Relaxed structures: GaAs

The crystal structure of GaAs was changed from zinc blende to rocksalt or NiAs type. The composition was held, and the atoms and the lattice relaxed within each structure's symmetry.

GaAs (Fm-3m), unstable to distortion according to a learned potential, relaxed in PBEsol (VASP):
{"group": "Fm-3m", "cell": {"a": 5.306}, "sites": [["As", "4b", 0, 0, 0.5], ["Ga", "4a", 0, 0, 0]]}

GaAs (Fm-3m), unstable to distortion according to a learned potential, relaxed in LDA (GPAW):
{"group": "Fm-3m", "cell": {"a": 5.271}, "sites": [["As", "4b", 0, 0, 0.5], ["Ga", "4a", 0, 0, 0]]}

GaAs (P63/mmc), relaxed in LDA (GPAW):
{"group": "P6_3/mmc", "cell": {"a": 3.671, "c": 6.333}, "sites": [["As", "2c", "1/3", "2/3", 0.25], ["Ga", "2a", 0, 0, 0]]}
